Crystal record: Ga6PNAs4 (Cm)

This crystal was modelled from Ga3PAs2 (Cm; itself made from GaAs by substitution) by replacing 50% of the P by N in an ordered pattern.

How was it computed?
The geometry is from PBE (VASP, 520 eV cutoff) under symmetry constraints. Values from the machine-learned potential PET-OMAD-S follow a separate relaxation.

Computing times, on virtual CPUs of a shared server
Method | k-points | One run
PBE (VASP) | 8×8×4 | 2.9 min on 8 CPUs
PET-OMAD-S | n/a | under 1 s on 1 CPU
One run is the wall time to compute the 12-atom cell from scratch, at fixed geometry with those k-points, plus any analysis of its bands, orbitals and charges, which differs between methods.

The formation energy's elemental references include orthorhombic P.

Where are the atoms?
The crystal is monoclinic (Cm). Its primitive cell in POSCAR format:
Ga6PNAs4
1.0
0 -3.8985 0
-1.9805 1.9492 -6.9684
9.2721 0 0.008
N P Ga As
1 1 6 4
Direct
0.9911 0.9822 0.3458
0.5889 0.1778 0.0839
0.7788 0.5576 0.5577
0.4127 0.8255 0.2919
0.4469 0.8939 0.8856
0.0491 0.0982 0.5679
0.0953 0.1906 0.2367
0.7141 0.4282 0.9589
0.2679 0.5359 0.3972
0.648 0.2959 0.6747
0.9371 0.8741 0.7273
0.3221 0.6441 0.0203

What does the calculation predict?
Property | Method and value
Formation energy (eV/atom) | PBE gives −0.241, PET-OMAD-S gives −0.249
Volume per atom (Å³) | PBE gives 20.99, PET-OMAD-S gives 20.06
Bulk modulus (GPa) | PET-OMAD-S gives 75

It has no band gap in PBE.

What is known of its stability?
At 0 K, PET-OMAD-S finds no imaginary vibration in a supercell of 24 atoms. Its PBE energy of mixing from Ga3PAs2 and Ga3NAs2 in the Cm structure is +16 meV/atom.